Ta4SnC2As (P-6m2)

The starting structure is a calculated one from the Open Quantum Materials Database.

How was it computed?
Structure relaxed by r2SCAN in our DFT code. Also run on that structure: the hybrid HISS (our DFT code). Relaxed separately: PBEsol (our DFT code) and the machine-learned potential PET-MAD-S 1.6.

Computing times, on virtual CPUs of a shared AMD EPYC server
Method | k-points | One run
r2SCAN (our DFT code) | 12×12×3 | 41 s on 1 CPU
r2SCAN (VASP) | 12×12×3 | not given
PBEsol (our DFT code) | 12×12×3 | 27 s on 1 CPU
r2SCAN+SOC (our DFT code) | 12×12×3 | 82 s on 1 CPU
HSE06 (our DFT code) | 11×11×3 | 41 s on 6 CPUs
HISS (our DFT code) | 11×11×3 | 45 s on 6 CPUs
PET-MAD-S 1.6 | n/a | under 1 s on 1 CPU
One run is the wall time to compute the 8-atom cell from scratch, at fixed geometry with those k-points, plus any analysis of its bands, orbitals and charges, which differs between methods.

The formation energy's elemental references include diamond-cubic C. HISS tends to make a metal's bands too wide and its moments too large, so a GGA is often nearer to measurement. HISS is a doubly range-separated hybrid on PBE, with exact exchange only at middle range. The density of states is a broadened average over interpolated bands, and can be 20% or more from the value at the Fermi level itself.

What does the calculation predict?
Property | r2SCAN | PBEsol | PET-MAD-S 1.6 | HISS
Formation energy (eV/atom) | −0.550 | −0.558 | −0.577 | n/a
Volume per atom (Å³) | 14.98 | 14.69 | 15.02 | n/a
Bulk modulus (GPa) | n/a | 203 | 169 | n/a
Density of states at E_F (states/eV per atom) | 0.36 | 0.40 | n/a | 0.29
Shear modulus (GPa) | n/a | 97 | 79 | n/a
Debye temperature from elasticity (K) | n/a | 367 | 332 | n/a
Highest phonon at Γ (cm⁻¹) | n/a | 663 | 561 | n/a

It has no band gap in r2SCAN, and the states at the Fermi level are mainly Ta d. It has none in HSE06 or HISS either.

What is known of its stability?
At 0 K, PBEsol finds no imaginary vibration at the zone centre.

Where are the atoms?
The crystal is hexagonal (P-6m2). Its primitive cell in POSCAR format:
Ta4SnC2As
1.0
3.299 0 0
-1.6495 2.857 0
0 0 12.7107
C As Sn Ta
2 1 1 4
Direct
0.6667 0.3333 0.265
0.6667 0.3333 0.735
0.3333 0.6667 0.5
0 0 0
0 0 0.3551
0 0 0.6449
0.3333 0.6667 0.1799
0.3333 0.6667 0.8201